Relaxed structures: Cu2ZnGeS4

In Cu2ZnGeS4, one Ge atom in 4 was replaced by Ag, Cd or Pt. All runs used one cell of 32 atoms, in which the atoms and the lattice relaxed.

Ag substituting for Ge in Cu2ZnGeS4 (I-42m), 1 in 4, relaxed in r2SCAN (our DFT code):
{"group": "I-4m2", "cell": {"a": 7.516, "c": 21.214}, "sites": [["Ag", "2b", 0, 0, 0.5], ["Cu", "16j", 0.2436, 0.2505, 0.8749], ["Ge", "2a", 0, 0, 0], ["Ge", "2c", 0, 0.5, 0.25], ["Ge", "2d", 0, 0.5, 0.75], ["S", "8i", 0, 0.2431, 0.0628], ["S", "8i", 0, 0.2518, 0.8106], ["S", "8i", 0, 0.2577, 0.5688], ["S", "8i", 0, 0.262, 0.3159], ["Zn", "4e", 0, 0, 0.2554], ["Zn", "4f", 0, 0.5, 0.5051]]}

Ag substituting for Ge in Cu2ZnGeS4 (I-42m), 1 in 4, relaxed in PBEsol (our DFT code):
{"group": "I-4m2", "cell": {"a": 7.471, "c": 21.0}, "sites": [["Ag", "2b", 0, 0, 0.5], ["Cu", "16j", 0.2444, 0.2501, 0.8748], ["Ge", "2a", 0, 0, 0], ["Ge", "2c", 0, 0.5, 0.25], ["Ge", "2d", 0, 0.5, 0.75], ["S", "8i", 0, 0.2453, 0.0638], ["S", "8i", 0, 0.2502, 0.8119], ["S", "8i", 0, 0.2565, 0.5686], ["S", "8i", 0, 0.2596, 0.3168], ["Zn", "4e", 0, 0, 0.255], ["Zn", "4f", 0, 0.5, 0.5047]]}

Cd substituting for Ge in Cu2ZnGeS4 (I-42m), 1 in 4, spin-polarized, relaxed in r2SCAN (our DFT code):
{"group": "I-4m2", "cell": {"a": 7.479, "c": 21.585}, "sites": [["Cd", "2b", 0, 0, 0.5], ["Cu", "16j", 0.243, 0.2448, 0.8743], ["Ge", "2a", 0, 0, 0], ["Ge", "2c", 0, 0.5, 0.25], ["Ge", "2d", 0, 0.5, 0.75], ["S", "8i", 0, 0.2445, 0.0622], ["S", "8i", 0, 0.25, 0.8092], ["S", "8i", 0, 0.2596, 0.5711], ["S", "8i", 0, 0.2636, 0.3157], ["Zn", "4e", 0, 0, 0.2566], ["Zn", "4f", 0, 0.5, 0.5064]]}

Cd substituting for Ge in Cu2ZnGeS4 (I-42m), 1 in 4, spin-polarized, relaxed in PBEsol (our DFT code):
{"group": "I-4m2", "cell": {"a": 7.431, "c": 21.388}, "sites": [["Cd", "2b", 0, 0, 0.5], ["Cu", "16j", 0.2432, 0.2454, 0.8739], ["Ge", "2a", 0, 0, 0], ["Ge", "2c", 0, 0.5, 0.25], ["Ge", "2d", 0, 0.5, 0.75], ["S", "8i", 0, 0.2462, 0.0632], ["S", "8i", 0, 0.2479, 0.8103], ["S", "8i", 0, 0.2599, 0.5711], ["S", "8i", 0, 0.2615, 0.3168], ["Zn", "4e", 0, 0, 0.2566], ["Zn", "4f", 0, 0.5, 0.5053]]}

Pt substituting for Ge in Cu2ZnGeS4 (I-42m), 1 in 4, relaxed in r2SCAN (our DFT code):
{"group": "I-4m2", "cell": {"a": 7.529, "c": 20.927}, "sites": [["Cu", "16j", 0.2446, 0.2546, 0.6237], ["Ge", "2a", 0, 0, 0], ["Ge", "2c", 0, 0.5, 0.25], ["Ge", "2d", 0, 0.5, 0.75], ["Pt", "2b", 0, 0, 0.5], ["S", "8i", 0, 0.2415, 0.0639], ["S", "8i", 0, 0.2514, 0.5632], ["S", "8i", 0, 0.2561, 0.8127], ["S", "8i", 0, 0.259, 0.3153], ["Zn", "4e", 0, 0, 0.2525], ["Zn", "4f", 0, 0.5, 0.5013]]}

Pt substituting for Ge in Cu2ZnGeS4 (I-42m), 1 in 4, relaxed in PBEsol (our DFT code):
{"group": "I-4m2", "cell": {"a": 7.48, "c": 20.78}, "sites": [["Cu", "16j", 0.2463, 0.2536, 0.8759], ["Ge", "2a", 0, 0, 0], ["Ge", "2c", 0, 0.5, 0.25], ["Ge", "2d", 0, 0.5, 0.75], ["Pt", "2b", 0, 0, 0.5], ["S", "8i", 0, 0.2444, 0.0644], ["S", "8i", 0, 0.2496, 0.5643], ["S", "8i", 0, 0.2541, 0.8138], ["S", "8i", 0, 0.2567, 0.3162], ["Zn", "4e", 0, 0, 0.2522], ["Zn", "4f", 0, 0.5, 0.5023]]}

Pt substituting for Ge in Cu2ZnGeS4 (I-42m), 1 in 4, relaxed in SG4 (VASP):
{"group": "I-4m2", "cell": {"a": 7.478, "c": 20.751}, "sites": [["Cu", "16j", 0.2458, 0.2539, 0.8759], ["Ge", "2a", 0, 0, 0], ["Ge", "2c", 0, 0.5, 0.25], ["Ge", "2d", 0, 0.5, 0.75], ["Pt", "2b", 0, 0, 0.5], ["S", "8i", 0, 0.2434, 0.0643], ["S", "8i", 0, 0.2496, 0.5641], ["S", "8i", 0, 0.2547, 0.8134], ["S", "8i", 0, 0.2579, 0.3161], ["Zn", "4e", 0, 0, 0.2525], ["Zn", "4f", 0, 0.5, 0.502]]}

Pt substituting for Ge in Cu2ZnGeS4 (I-42m), 1 in 4, relaxed in HSE06 (our DFT code):
{"group": "I-4m2", "cell": {"a": 7.564, "c": 21.129}, "sites": [["Cu", "16j", 0.2431, 0.2543, 0.6235], ["Ge", "2a", 0, 0, 0], ["Ge", "2c", 0, 0.5, 0.25], ["Ge", "2d", 0, 0.5, 0.75], ["Pt", "2b", 0, 0, 0.5], ["S", "8i", 0, 0.238, 0.0636], ["S", "8i", 0, 0.2513, 0.561], ["S", "8i", 0, 0.2592, 0.8119], ["S", "8i", 0, 0.2609, 0.314], ["Zn", "4e", 0, 0, 0.2517], ["Zn", "4f", 0, 0.5, 0.0012]]}
